Computed properties of Ni4Ge3Si3 (P-6m2)

Ni4Ge3Si3 was derived from Pt4Sn3Si3 (P-6m2; itself made from Pt2Sn3 by substitution) by replacing Sn by Ge, then replacing Pt by Ni.

PBE: plane-wave DFT (VASP), gave the structure
SevenNet-l3i5: machine-learned potential, relaxed for itself

Computing times, on virtual CPUs of a shared server
Method | k-points | One run
PBE (VASP) | 9×9×3 | 2.4 min on 1 CPU
SevenNet-l3i5 | n/a | under 1 s on 1 CPU
One run is the wall time to compute the 10-atom cell from scratch, at fixed geometry with those k-points, plus any analysis of its bands, orbitals and charges, which differs between methods.

The density of states is a broadened average over interpolated bands, and can be 20% or more from the value at the Fermi level itself. The properties listed below are for a state with no moment on Ni.

data_Ni4Ge3Si3
_symmetry_space_group_name_H-M 'P-6m2'
_symmetry_Int_Tables_number 187
_cell_length_a 3.77
_cell_length_b 3.77
_cell_length_c 11.479
_cell_angle_alpha 90
_cell_angle_beta 90
_cell_angle_gamma 120
loop_
_atom_site_label
_atom_site_fract_x
_atom_site_fract_y
_atom_site_fract_z
Si1 0.6667 0.3333 0.1842
Si2 0 0 0.5
Ge1 0.3333 0.6667 0.3167
Ge2 0 0 0
Ni1 0.3333 0.6667 0.108
Ni2 0.6667 0.3333 0.3959

Property | Method and value
Formation energy (eV/atom) | PBE gives −0.275, SevenNet-l3i5 gives −0.302
Volume per atom (Å³) | PBE gives 14.13, SevenNet-l3i5 gives 13.91
Bulk modulus (GPa) | SevenNet-l3i5 gives 148
Density of states at E_F (states/eV per atom) | PBE gives 0.30

It has no band gap in PBE.

At 0 K, SevenNet-l3i5 finds no imaginary vibration in a supercell of 40 atoms.